Crystal record: B7N5Sb2 (I-4m2)

This crystal was modelled from B7N5P2 (I-4m2; itself made from BN by substitution) by replacing P by Sb.

r2SCAN: meta-GGA DFT (VASP), gave the structure
PBEsol: plane-wave DFT (VASP), relaxed for itself

Computing times, on virtual CPUs of a shared Intel Xeon server
Method | k-points | One run
r2SCAN (VASP) | 12×12×12 | 4.4 min on 4 CPUs
PBEsol (VASP) | 12×12×12 | 3.4 min on 2 CPUs
revTPSS (VASP) | 12×12×12 | 28 min on 4 CPUs
TASK (VASP) | 12×12×12 | 6.7 min on 2 CPUs
HSE06 (VASP) | 7×7×7 | 1.9 h on 16 CPUs
One run is the wall time to compute the 14-atom cell from scratch, at fixed geometry with those k-points, plus any analysis of its bands, orbitals and charges, which differs between methods.

An atom moved by 1.2 Å as the cell relaxed, so its bonds may not be those that it was built with. The cell's proportions changed by 41% as it relaxed. A machine-learned potential finds that this structure, once disturbed, distorts and gains at least 220 meV per atom. The density of states is a broadened average over interpolated bands, and can be 20% or more from the value at the Fermi level itself.

The crystal is tetragonal (I-4m2). Its primitive cell in extended XYZ format, in Å:
14
Lattice="0 -2.644 0 -2.644 0 0 1.322 -1.322 -18.7209" pbc="T T T"
B 0 -2.644 -15.193
B -1.322 -1.322 -16.942
B -1.322 -1.322 0
B 0 -2.644 -1.779
B -1.322 -1.322 -3.527
B 0 -2.644 -8.517
B -1.322 -1.322 -10.204
N 0 -1.322 -16.044
N -1.322 -2.644 -17.831
N -1.322 -2.644 -0.89
N 0 -1.322 -2.677
N 0 -1.322 -9.36
Sb -1.322 -2.644 -5.764
Sb -1.322 -2.644 -12.957

Formation energy (eV/atom): r2SCAN gives −0.172, PBEsol gives −0.245
Volume per atom (Å³): r2SCAN gives 9.35, PBEsol gives 9.21
Density of states within 0.4 eV of E_F (states/eV per atom): r2SCAN gives 0.16, PBEsol gives 0.17

It has no band gap in r2SCAN. The machine-learned potential MACE-MPA-0 has no result, as it relaxes the crystal to another structure.